Orthorhombic Mg4BeZnS4Se2 from first principles

This crystal was modelled from Cd2ZnS2Se (I4mm; itself made from CdS by substitution) by replacing Cd by Mg, then replacing 50% of the Zn by Be in an ordered pattern.

How was it computed?
VASP relaxed the cell in PBEsol, with PBE PAW potentials (Be, Mg, S, Zn, Se), a 450 eV cutoff, Gaussian smearing of 0.02 eV. That geometry also served for the hybrid HSE06 (VASP). A copy was also relaxed with the machine-learned potential PET-OMat-S+D3(BJ).

Computing times, on virtual CPUs of a shared Intel Xeon server
Method | k-points | One run
PBEsol (VASP) | 5×5×5 | not given
MN15-L (VASP) | 5×5×5 | not given
r2SCAN (GPAW) | 5×5×5 | 8.5 min on 4 CPUs
DD-r2SCANH (VASP) | 3×3×3 | not given
HSE06 (VASP) | 3×3×3 | not given
PET-OMat-S+D3(BJ) | n/a | under 1 s on 1 CPU
One run is the wall time to compute the 12-atom cell from scratch, at fixed geometry with those k-points, plus any analysis of its bands, orbitals and charges, which differs between methods. One run of DD-r2SCANH (VASP) leaves out the run for its permittivity. Semilocal runs correct the energies, forces and stresses of HSE06 (VASP) for a coarse k-mesh, and a single run's time leaves them out.

A machine-learned potential finds that this structure, once disturbed, distorts and gains at least 86 meV per atom. The formation energy's elemental references include the S8 molecule. The HSE06 k-mesh is coarse, which can put its gap about 0.05 eV off.

Where are the atoms?
The crystal is orthorhombic (Amm2). Its primitive cell in extended XYZ format, in Å:
12
Lattice="-3.6805 3.6805 0 -3.6836 -3.6836 0 1.8418 1.8418 7.6735" pbc="T T T"
S -1.84 1.84 4.89
S -1.842 -1.842 5.081
S 0 0 2.543
S -3.682 -0.002 2.569
Be -1.84 1.84 2.703
Zn -1.842 -1.842 2.627
Se 0 0 7.662
Se -1.84 1.84 0.172
Mg 0 0 0.026
Mg -3.682 -0.002 0.049
Mg 0 0 4.992
Mg -3.682 -0.002 5.052

What does the calculation predict?
Band gap (eV): PBEsol gives 1.21, HSE06 gives 2.22
Formation energy (eV/atom): PBEsol gives −1.040, PET-OMat-S+D3(BJ) gives −1.107
Volume per atom (Å³): PBEsol gives 17.34, PET-OMat-S+D3(BJ) gives 17.17
Harmonic-mean electron mass (m_e): PBEsol gives 0.353, HSE06 gives 0.347

In PBEsol the gap is indirect; the valence edge is mainly S p and Se p; the conduction edge is mainly Zn s and Mg s.

What is known of its stability?
At 0 K, PET-OMat-S+D3(BJ) finds it unstable, with imaginary vibration at the zone centre (down to 372i cm⁻¹).